Computed properties of NiZnSi (Imma)

This crystal was modelled from NiZnGa (Imma) by replacing Ga by Si.

We optimised the atoms and lattice with plane-wave r2SCAN in our DFT code, keeping the symmetry. For comparison we relaxed it with the hybrid HSE06 (our DFT code), PBEsol (our DFT code) and the machine-learned potential PET-OMat-S.

Computing times, on virtual CPUs of a shared AMD EPYC server
Method | k-points | One run
r2SCAN (our DFT code) | 10×10×10 | 68 s on 1 CPU
r2SCAN (VASP) | 10×10×10 | not given
PBEsol (our DFT code) | 10×10×10 | 48 s on 1 CPU
r2SCAN (our DFT code, second run) | 10×10×10 | 51 s on 1 CPU
HSE06 (our DFT code) | 8×8×8 | 59 s on 4 CPUs
PET-OMat-S | n/a | under 1 s on 1 CPU
PBEsol+DMFT (w2dynamics) | 10×10×10 | not given
One run is the wall time to compute the 6-atom cell from scratch, at fixed geometry with those k-points, plus any analysis of its bands, orbitals and charges, which differs between methods. DMFT's k-points and times are for primitive cells, which can have fewer atoms, and one run covers its bands and all the iterations of its loop.

A machine-learned potential finds that this structure, once disturbed, distorts and gains at least 37 meV per atom. The properties listed below are for a state with no moment on Ni. HSE06 tends to make a metal's bands too wide and its moments too large, so a GGA is often nearer to measurement. The density of states is a broadened average over interpolated bands, and can be 20% or more from the value at the Fermi level itself.

{"space_group": "Imma (No. 74)", "abc_angstrom": [5.228, 5.443, 5.815], "angles": [90, 90, 90], "sites": [["Ni", "4d", 0.25, 0.25, 0.75], ["Zn", "4a", 0, 0, 0], ["Si", "4b", 0, 0, 0.5]]}

Property | r2SCAN | HSE06 | PBEsol | PET-OMat-S
Formation energy (eV/atom) | −0.148 | −0.152 | −0.198 | −0.150
Volume per atom (Å³) | 13.79 | 13.90 | 13.69 | 14.28
Bulk modulus (GPa) | n/a | n/a | 139 | 119
Density of states at E_F (states/eV per atom) | 0.46 | 0.37 | 0.48 | n/a
Shear modulus (GPa) | n/a | n/a | 61 | 52
Debye temperature from elasticity (K) | n/a | n/a | 439 | 408
Highest phonon at Γ (cm⁻¹) | n/a | n/a | 375 | 348

It has no band gap in r2SCAN. It has none in HSE06 either. Dynamical mean-field theory (PBEsol+DMFT in w2dynamics; U = 8.5 eV and J = 0.93 eV on Ni d) describes the paramagnet at 600 K. Such results depend on U and J. The paramagnet is a Fermi liquid. It has a mass enhancement of 1.1 and no large unscreened d moment.

At 0 K, PBEsol finds it unstable, with imaginary vibration at the zone centre (down to 166i cm⁻¹).